Relaxed structures: CoAl2O4

In CoAl2O4, one Co atom in 8 was replaced by Cu, Ga or Ag. All runs used one cell of 56 atoms, in which the atoms and the lattice relaxed.

Cu substituting for Co in CoAl2O4 (Fd-3m), 1 in 8, spin-polarized, relaxed in r2SCAN:
{"group": "P-43m", "cell": {"a": 8.088}, "sites": [["Al", "4e", 0.1248, 0.1248, 0.1248], ["Al", "12i", 0.1257, 0.3751, 0.3751], ["Co", "3d", 0, 0, 0.5], ["Co", "4e", 0.2506, 0.2506, 0.7494], ["Cu", "1b", 0.5, 0.5, 0.5], ["O", "4e", 0.1108, 0.1108, 0.8892], ["O", "4e", 0.3588, 0.3588, 0.3588], ["O", "12i", 0.1102, 0.3892, 0.6108], ["O", "12i", 0.1385, 0.1385, 0.3603]]}

Cu substituting for Co in CoAl2O4 (Fd-3m), 1 in 8, spin-polarized, relaxed in PBEsol:
{"group": "P-43m", "cell": {"a": 8.083}, "sites": [["Al", "4e", 0.1249, 0.1249, 0.1249], ["Al", "12i", 0.1262, 0.3749, 0.3749], ["Co", "3d", 0, 0, 0.5], ["Co", "4e", 0.251, 0.251, 0.749], ["Cu", "1b", 0.5, 0.5, 0.5], ["O", "4e", 0.1115, 0.1115, 0.8885], ["O", "4e", 0.3581, 0.3581, 0.3581], ["O", "12i", 0.1106, 0.3885, 0.6115], ["O", "12i", 0.1375, 0.1375, 0.3609]]}

Ga substituting for Co in CoAl2O4 (Fd-3m), 1 in 8, spin-polarized, relaxed in r2SCAN:
{"group": "P-43m", "cell": {"a": 8.092}, "sites": [["Al", "4e", 0.1252, 0.1252, 0.1252], ["Al", "12i", 0.1227, 0.3757, 0.3757], ["Co", "3d", 0, 0, 0.5], ["Co", "4e", 0.2484, 0.2484, 0.7516], ["Ga", "1b", 0.5, 0.5, 0.5], ["O", "4e", 0.1098, 0.1098, 0.8902], ["O", "4e", 0.3668, 0.3668, 0.3668], ["O", "12i", 0.1112, 0.3902, 0.6098], ["O", "12i", 0.1419, 0.1419, 0.3614]]}

Ga substituting for Co in CoAl2O4 (Fd-3m), 1 in 8, spin-polarized, relaxed in PBEsol:
{"group": "P-43m", "cell": {"a": 8.088}, "sites": [["Al", "4e", 0.1252, 0.1252, 0.1252], ["Al", "12i", 0.1226, 0.3753, 0.3753], ["Co", "3d", 0, 0, 0.5], ["Co", "4e", 0.2485, 0.2485, 0.7515], ["Ga", "1b", 0.5, 0.5, 0.5], ["O", "4e", 0.1105, 0.1105, 0.8895], ["O", "4e", 0.3666, 0.3666, 0.3666], ["O", "12i", 0.1121, 0.3896, 0.6104], ["O", "12i", 0.1413, 0.1413, 0.3619]]}

Ag substituting for Co in CoAl2O4 (Fd-3m), 1 in 8, spin-polarized, relaxed in r2SCAN:
{"group": "P-43m", "cell": {"a": 8.125}, "sites": [["Ag", "1b", 0.5, 0.5, 0.5], ["Al", "4e", 0.1238, 0.1238, 0.1238], ["Al", "12i", 0.1234, 0.3733, 0.3733], ["Co", "3d", 0, 0, 0.5], ["Co", "4e", 0.2513, 0.2513, 0.7487], ["O", "4e", 0.1109, 0.1109, 0.8891], ["O", "4e", 0.3481, 0.3481, 0.3481], ["O", "12i", 0.1102, 0.3893, 0.6107], ["O", "12i", 0.1348, 0.1348, 0.3587]]}

Ag substituting for Co in CoAl2O4 (Fd-3m), 1 in 8, spin-polarized, relaxed in PBEsol:
{"group": "P-43m", "cell": {"a": 8.12}, "sites": [["Ag", "1b", 0.5, 0.5, 0.5], ["Al", "4e", 0.124, 0.124, 0.124], ["Al", "12i", 0.1236, 0.3732, 0.3732], ["Co", "3d", 0, 0, 0.5], ["Co", "4e", 0.2514, 0.2514, 0.7486], ["O", "4e", 0.1115, 0.1115, 0.8885], ["O", "4e", 0.3486, 0.3486, 0.3486], ["O", "12i", 0.1108, 0.3888, 0.6112], ["O", "12i", 0.1346, 0.1346, 0.3595]]}
